Relaxed structures: Ag3Cd

One point defect at a time was put into Ag3Cd: Ag vacancy; Cd vacancy; Ag-on-Cd antisite. The perfect cell has 24 atoms. Its lattice was held, and the atoms relaxed.

A neutral Ag vacancy in Ag3Cd (P63/mmc), 24-atom cell, relaxed in r2SCAN (VASP):
23
Lattice="-2.9294 -5.0739 4.8335 5.8588 0 4.8335 -2.9294 5.0739 4.8335" pbc="T T T"
Ag -0.017 -1.682 3.634
Ag -1.442 0.816 3.628
Ag 1.45 0.836 3.633
Cd -0.113 -3.368 6.028
Ag 4.431 -0.802 6.03
Cd -2.929 1.716 6.042
Ag 0.025 1.692 6.035
Ag -1.453 -0.821 6.066
Ag 1.465 -0.836 6.056
Cd 3.042 1.706 6.056
Ag -1.501 4.272 6.054
Cd -2.939 -1.738 8.392
Ag 2.947 3.392 8.449
Ag 1.479 -4.238 8.451
Ag 0 -1.712 8.459
Cd 2.939 -1.738 8.526
Ag -4.417 0.816 8.456
Ag -1.458 0.832 8.466
Ag 1.458 0.832 8.451
Cd 0 3.388 8.459
Ag -1.465 -0.836 10.861
Ag 1.453 -0.821 10.852
Ag -0.025 1.692 10.883

A neutral Ag vacancy in Ag3Cd (P63/mmc), 24-atom cell, relaxed in PBEsol (VASP):
23
Lattice="-2.8918 -5.0088 4.7782 5.7836 0 4.7782 -2.8918 5.0088 4.7782" pbc="T T T"
Ag -0.014 -1.661 3.592
Ag -1.422 0.808 3.586
Ag 1.434 0.827 3.594
Cd -0.101 -3.327 5.962
Ag -1.435 -0.813 5.992
Ag 1.442 -0.826 5.985
Ag 4.371 -0.795 5.962
Cd -2.892 1.691 5.973
Ag 0.023 1.668 5.97
Cd 2.993 1.681 5.984
Ag -1.479 4.213 5.984
Cd -2.901 -1.71 8.305
Ag 1.458 -4.182 8.352
Ag 0 -1.682 8.362
Cd 2.901 -1.71 8.419
Ag -4.362 0.808 8.36
Ag -1.441 0.822 8.368
Ag 1.441 0.822 8.356
Cd 0 3.344 8.362
Ag 2.905 3.348 8.354
Ag -1.442 -0.826 10.739
Ag 1.435 -0.813 10.732
Ag -0.023 1.668 10.753

A neutral Cd vacancy in Ag3Cd (P63/mmc), 24-atom cell, relaxed in r2SCAN (VASP):
{"group": "R32", "cell": {"a": 10.148, "c": 14.501}, "sites": [["Ag", "9d", 0, 0.8308, 0], ["Ag", "9e", 0, 0.5028, 0.5], ["Ag", "18f", 0.0007, 0.8342, 0.3351], ["Ag", "18f", 0.0062, 0.5037, 0.1674], ["Cd", "6c", 0, 0, 0.1676], ["Cd", "9d", 0, 0.3357, 0]]}

A neutral Cd vacancy in Ag3Cd (P63/mmc), 24-atom cell, relaxed in PBEsol (VASP):
{"group": "R32", "cell": {"a": 10.018, "c": 14.335}, "sites": [["Ag", "9d", 0, 0.8308, 0], ["Ag", "9e", 0, 0.5026, 0.5], ["Ag", "18f", 0.0007, 0.8342, 0.335], ["Ag", "18f", 0.0059, 0.5037, 0.1673], ["Cd", "6c", 0, 0, 0.1675], ["Cd", "9d", 0, 0.3353, 0]]}

A neutral Ag-on-Cd antisite in Ag3Cd (P63/mmc), 24-atom cell, relaxed in r2SCAN (VASP):
{"group": "R32", "cell": {"a": 10.148, "c": 14.501}, "sites": [["Ag", "3b", 0, 0, 0.5], ["Ag", "9d", 0, 0.8314, 0], ["Ag", "9e", 0, 0.5019, 0.5], ["Ag", "18f", 0.0003, 0.833, 0.334], ["Ag", "18f", 0.0018, 0.502, 0.1667], ["Cd", "6c", 0, 0, 0.1667], ["Cd", "9d", 0, 0.3338, 0]]}

A neutral Ag-on-Cd antisite in Ag3Cd (P63/mmc), 24-atom cell, relaxed in PBEsol (VASP):
{"group": "R32", "cell": {"a": 10.018, "c": 14.335}, "sites": [["Ag", "3b", 0, 0, 0.5], ["Ag", "9d", 0, 0.8314, 0], ["Ag", "9e", 0, 0.5019, 0.5], ["Ag", "18f", 0.0003, 0.8331, 0.3341], ["Ag", "18f", 0.0019, 0.502, 0.1667], ["Cd", "6c", 0, 0, 0.1666], ["Cd", "9d", 0, 0.3336, 0]]}
